Crystal record: Zr3Te2Se (Cmcm)

Zr3Te2Se was derived from TiTe (P63/mmc) by replacing Ti by Zr, then replacing 33.3% of the Te by Se in an ordered pattern.

How was it computed?
The geometry is from r2SCAN (500 eV cutoff) under symmetry constraints. Values from the hybrid HISS+SOC and PBEsol follow a separate relaxation.

Computing times, on virtual CPUs of a shared AMD EPYC server
Method | k-points | One run
r2SCAN | 6×6×4 | 2.3 min on 1 CPU
PBEsol | 6×6×4 | 61 s on 1 CPU
HISS+SOC | 6×6×4 | 8.3 min on 16 CPUs
One run is the wall time to compute the 12-atom cell from scratch, at fixed geometry with those k-points, plus any analysis of its bands, orbitals and charges, which differs between methods.

HISS+SOC tends to make a metal's bands too wide and its moments too large, so a GGA is often nearer to measurement. HISS is a doubly range-separated hybrid on PBE, with exact exchange only at middle range. The density of states is a broadened average over interpolated bands, and can be 20% or more from the value at the Fermi level itself.

Where are the atoms?
The crystal is orthorhombic (Cmcm). Its primitive cell in POSCAR format:
Zr3Te2Se
1.0
0.0046 6.4129 0
-5.556 3.2025 0
0 0 7.6961
Zr Se Te
6 2 4
Direct
0.0164 0.0164 0
0.3169 0.3169 0
0.6667 0.6667 0
0.0164 0.0164 0.5
0.3169 0.3169 0.5
0.6667 0.6667 0.5
0.3386 0.9948 0.25
0.9948 0.3386 0.75
0.6594 0.3327 0.25
0.0007 0.674 0.25
0.3327 0.6594 0.75
0.674 0.0007 0.75

What does the calculation predict?
Property | Method and value
Formation energy (eV/atom) | r2SCAN gives −1.094, PBEsol gives −1.063
Volume per atom (Å³) | r2SCAN gives 22.86, HISS+SOC gives 22.26, PBEsol gives 21.93
Bulk modulus (GPa) | r2SCAN gives 101, PBEsol gives 111
Density of states within 0.4 eV of E_F (states/eV per atom) | r2SCAN gives 0.46, HISS+SOC gives 0.31, PBEsol gives 0.43

It has no band gap in r2SCAN, and the states at the Fermi level are mainly Zr d. It has none in HISS+SOC either.

What is known of its stability?
At 0 K, PBEsol finds no imaginary vibration at the zone centre, though the machine-learned potential PET-OMat-S finds it unstable, with imaginary vibration in a supercell of 48 atoms (down to 33i cm⁻¹). Its r2SCAN energy of mixing from ZrTe and ZrSe in the P63/mmc structure is +34 meV/atom.